Crystal record: PbHfO2F2 (R3m)

This crystal was derived from BaZrO2F2 (R3m; itself made from YOF by substitution) by replacing Zr by Hf, then replacing Ba by Pb.

PBE: plane-wave DFT (Quantum ESPRESSO), gave the structure
HSE06@PBE: hybrid DFT (GPAW), at the PBE geometry
SevenNet-l3i5: machine-learned potential, relaxed for itself

Computing times, on virtual CPUs of a shared server
Method | k-points | One run
PBE (Quantum ESPRESSO) | 8×8×8 | 2.5 min on 2 CPUs
r2SCAN (VASP) | 8×8×8 | not given
HSE06@PBE (GPAW) | 5×5×5 | not given
SevenNet-l3i5 | n/a | under 1 s on 1 CPU
One run is the wall time to compute the 6-atom cell from scratch, at fixed geometry with those k-points, plus any analysis of its bands, orbitals and charges, which differs between methods.

A machine-learned potential finds that this structure, once disturbed, distorts and gains at least 7 meV per atom. The HSE06@PBE k-mesh misses a band edge, which was reached by a step of 0.15 eV along the PBE bands. Spin-orbit coupling is left out of the properties listed below, though the crystal holds Pb.

The crystal is trigonal (R3m). Its primitive cell in JSON:
{"lattice_angstrom": [[-1.8955, 3.2831, 0.0], [1.8955, 3.2831, 0.0], [1.8955, -1.0944, -6.8799]], "species": ["O", "O", "F", "F", "Hf", "Pb"], "fractional": [[0.7113, 0.6443, 0.067], [0.2137, 0.3931, 0.8206], [0.7809, 0.1096, 0.6713], [0.3077, 0.8461, 0.4616], [0.5131, 0.7434, 0.7697], [0.4732, 0.2634, 0.2098]]}

Band gap (eV): PBE gives 3.47, HSE06@PBE gives 4.60
Formation energy (eV/atom): PBE gives −2.811, SevenNet-l3i5 gives −2.843
Volume per atom (Å³): PBE gives 14.27, SevenNet-l3i5 gives 14.23
Bulk modulus (GPa): SevenNet-l3i5 gives 98

In PBE the gap is indirect; the valence edge is mainly O p.

At 0 K, SevenNet-l3i5 finds it unstable, with imaginary vibration in a supercell of 24 atoms (down to 67i cm⁻¹).